Computed properties of Ca3Ag3As2P (P-62c)

Ca3Ag3As2P was modelled from CaAgP (P-62m) by replacing 66.7% of the P by As in an ordered pattern.

How was it computed?
The geometry is from PBEsol (Quantum ESPRESSO, 50 Ry cutoff) under symmetry constraints. Values from the machine-learned potential PET-OMat-S follow a separate relaxation.

Computing times, on virtual CPUs of a shared server
Method | k-points | One run
PBEsol (Quantum ESPRESSO) | 4×4×3 | 3.8 min on 8 CPUs
mBJ (VASP) | 4×4×3 | not given
PBE0 (VASP) | 2×2×2 | not given
PET-OMat-S | n/a | under 1 s on 1 CPU
One run is the wall time to compute the 18-atom cell from scratch, at fixed geometry with those k-points, plus any analysis of its bands, orbitals and charges, which differs between methods.

The formation energy's elemental references include orthorhombic P.

Where are the atoms?
The crystal is hexagonal (P-62c). Its primitive cell in fractional coordinates:
a, b, c = 7.041, 7.041, 8.439 Å; α, β, γ = 90°, 90°, 120°
As 0 0 0.25
As 0 0 0.75
As 0.6667 0.3333 0
As 0.3333 0.6667 0.5
P 0.6667 0.3333 0.5
P 0.3333 0.6667 0
Ca 0 0.4159 0.25
Ca 0 0.4159 0.75
Ca 0.4159 0 0.25
Ca 0.4159 0 0.75
Ca 0.5841 0.5841 0.25
Ca 0.5841 0.5841 0.75
Ag 0.0109 0.7516 0
Ag 0.9891 0.7407 0.5
Ag 0.7407 0.9891 0
Ag 0.7516 0.0109 0.5
Ag 0.2484 0.2593 0
Ag 0.2593 0.2484 0.5

What does the calculation predict?
Property | Method and value
Formation energy (eV/atom) | PBEsol gives −0.813, PET-OMat-S gives −0.772
Volume per atom (Å³) | PBEsol gives 20.13, PET-OMat-S gives 21.31
Bulk modulus (GPa) | PET-OMat-S gives 61

It has no band gap in PBEsol.

What is known of its stability?
At 0 K, PET-OMat-S finds no imaginary vibration at the zone centre.